Relaxed structures: WMoSi4

One point defect at a time was put into WMoSi4: Si vacancy (next to 3 Mo, 5 Si and 2 W); Mo vacancy; Si-on-Mo antisite. The perfect cell has 36 atoms. Its lattice was held, and the atoms relaxed.

A neutral Si vacancy (next to 3 Mo, 5 Si and 2 W) in WMoSi4 (Cmmm), 36-atom cell, relaxed in PBE (VASP):
{"group": "Amm2", "cell": {"a": 9.121, "b": 13.674, "c": 7.871}, "sites": [["Mo", "2a", 0, 0, 0.6537], ["Mo", "2b", 0.5, 0, 0.6672], ["Mo", "4d", 0, 0.1717, 0.1703], ["Mo", "4e", 0.5, 0.1674, 0.1669], ["Si", "2a", 0, 0, 0.3159], ["Si", "2b", 0.5, 0, 0.3323], ["Si", "2b", 0.5, 0, 0.998], ["Si", "4c", 0.2336, 0, 0.8372], ["Si", "4c", 0.2497, 0, 0.5004], ["Si", "4d", 0, 0.16, 0.8361], ["Si", "4d", 0, 0.1663, 0.4985], ["Si", "4e", 0.5, 0.1658, 0.8333], ["Si", "4e", 0.5, 0.1666, 0.5009], ["Si", "8f", 0.2449, 0.1636, 0.002], ["Si", "8f", 0.2489, 0.167, 0.3327], ["W", "4c", 0.2563, 0, 0.1693], ["W", "8f", 0.2517, 0.1671, 0.6667]]}

A neutral Mo vacancy in WMoSi4 (Cmmm), 36-atom cell, relaxed in PBE (VASP):
{"group": "Cmmm", "cell": {"a": 7.871, "b": 13.674, "c": 9.121}, "sites": [["Mo", "2d", 0, 0, 0.5], ["Mo", "4i", 0, 0.3347, 0], ["Mo", "4j", 0, 0.3314, 0.5], ["Si", "4g", 0.1626, 0.5, 0], ["Si", "4h", 0.1667, 0.5, 0.5], ["Si", "8o", 0.16, 0, 0.2428], ["Si", "8p", 0.1615, 0.1645, 0], ["Si", "8q", 0.1661, 0.1653, 0.5], ["Si", "16r", 0.1661, 0.3333, 0.2498], ["W", "4l", 0, 0.5, 0.251], ["W", "8n", 0, 0.1664, 0.2491]]}

A neutral Si-on-Mo antisite in WMoSi4 (Cmmm), 36-atom cell, relaxed in PBE (VASP):
{"group": "Cmmm", "cell": {"a": 7.871, "b": 13.674, "c": 9.121}, "sites": [["Mo", "2d", 0, 0, 0.5], ["Mo", "4i", 0, 0.3339, 0], ["Mo", "4j", 0, 0.3312, 0.5], ["Si", "2a", 0, 0, 0], ["Si", "4g", 0.1662, 0.5, 0], ["Si", "4h", 0.1654, 0.5, 0.5], ["Si", "8o", 0.1662, 0, 0.2542], ["Si", "8p", 0.1666, 0.1701, 0], ["Si", "8q", 0.1662, 0.166, 0.5], ["Si", "16r", 0.1655, 0.3332, 0.2506], ["W", "4l", 0, 0.5, 0.2514], ["W", "8n", 0, 0.1665, 0.2503]]}
